Tetragonal Ga2AlNAs2 from first principles

Ga2AlNAs2 was modelled from Ga2AlPAs2 (I-4m2; itself made from GaAs by substitution) by replacing P by N.

The geometry is from PBE (VASP, 520 eV cutoff) under symmetry constraints. Values from the machine-learned potential PET-OMAD-S, TPSS (VASP) and PBEsol+D3(BJ) (GPAW) follow a separate relaxation.

Computing times, on virtual CPUs of a shared server
Method | k-points | One run
PBE (VASP) | 7×7×7 | not given
PBEsol+D3(BJ) (GPAW) | 7×7×7 | 3.4 min on 2 CPUs
TPSS (VASP) | 7×7×7 | not given
PET-OMAD-S | n/a | under 1 s on 1 CPU
One run is the wall time to compute the 6-atom cell from scratch, at fixed geometry with those k-points, plus any analysis of its bands, orbitals and charges, which differs between methods.

The crystal is tetragonal (I-4m2). Its primitive cell in extended XYZ format, in Å:
6
Lattice="0 -3.7899 0 -3.7899 0 0 1.8949 -1.8949 -7.9901" pbc="T T T"
Al 0 0 0
N 0 -1.895 -3.995
Ga 0 -3.79 -4.969
Ga -1.895 -1.895 -3.021
As -1.895 -3.79 -1.505
As -1.895 -3.79 -6.485

Al has 4 As at 2.42 Å; Ga has 2 As at 2.43 and 2 N at 2.13 Å.

At 0 K, PBE finds no imaginary vibration at the zone centre.

Property | Method and value
Formation energy (eV/atom) | PBE gives −0.177, PET-OMAD-S gives −0.207, TPSS gives −0.189, PBEsol+D3(BJ) gives −0.169
Volume per atom (Å³) | PBE gives 19.13, PET-OMAD-S gives 18.39, TPSS gives 18.74, PBEsol+D3(BJ) gives 18.18
Bulk modulus (GPa) | PBE gives 81, PET-OMAD-S gives 89
Highest TO phonon at Γ (cm⁻¹) | PBE gives 444, PET-OMAD-S gives 452

It has no band gap in PBE.